Relaxed structures: NiSi

In NiSi, one Ni atom in 16 was replaced by Ir or Pt. All runs used one cell of 32 atoms, in which the atoms and the lattice relaxed.

Ir substituting for Ni in NiSi (P213), 1 in 16, relaxed in r2SCAN:
{"group": "R3", "cell": {"a": 12.68, "c": 7.766}, "sites": [["Ir", "3a", 0, 0, 0.1039], ["Ni", "9b", 0.0003, 0.4994, 0.1006], ["Ni", "9b", 0.0154, 0.1332, 0.6351], ["Ni", "9b", 0.016, 0.6337, 0.6336], ["Ni", "9b", 0.0313, 0.2187, 0.9613], ["Ni", "9b", 0.1806, 0.4637, 0.9715], ["Si", "3a", 0, 0, 0.4152], ["Si", "9b", 0.0011, 0.5009, 0.4031], ["Si", "9b", 0.0513, 0.3512, 0.1982], ["Si", "9b", 0.0543, 0.8497, 0.1975], ["Si", "9b", 0.1375, 0.1199, 0.8612], ["Si", "9b", 0.1484, 0.6977, 0.1983]]}

Ir substituting for Ni in NiSi (P213), 1 in 16, relaxed in PBEsol:
{"group": "R3", "cell": {"a": 12.688, "c": 7.77}, "sites": [["Ir", "3a", 0, 0, 0.8537], ["Ni", "9b", 0.0001, 0.4994, 0.8503], ["Ni", "9b", 0.0156, 0.1336, 0.3851], ["Ni", "9b", 0.0163, 0.6339, 0.3833], ["Ni", "9b", 0.0316, 0.2189, 0.7119], ["Ni", "9b", 0.1809, 0.464, 0.7214], ["Si", "3a", 0, 0, 0.1655], ["Si", "9b", 0.0007, 0.5006, 0.1537], ["Si", "9b", 0.0514, 0.3516, 0.9482], ["Si", "9b", 0.0543, 0.8499, 0.9474], ["Si", "9b", 0.1372, 0.1192, 0.6111], ["Si", "9b", 0.148, 0.6974, 0.9478]]}

Pt substituting for Ni in NiSi (P213), 1 in 16, relaxed in r2SCAN:
{"group": "R3", "cell": {"a": 12.704, "c": 7.793}, "sites": [["Ni", "9b", 0.0003, 0.4987, 0.6019], ["Ni", "9b", 0.0154, 0.1347, 0.1343], ["Ni", "9b", 0.0167, 0.6336, 0.1341], ["Ni", "9b", 0.033, 0.2179, 0.4617], ["Ni", "9b", 0.1821, 0.4648, 0.4721], ["Pt", "3a", 0, 0, 0.6015], ["Si", "3a", 0, 0, 0.9166], ["Si", "9b", 0.0502, 0.3501, 0.6981], ["Si", "9b", 0.0561, 0.8486, 0.6999], ["Si", "9b", 0.1389, 0.121, 0.3566], ["Si", "9b", 0.1478, 0.6972, 0.6982], ["Si", "9b", 0.1669, 0.3342, 0.237]]}
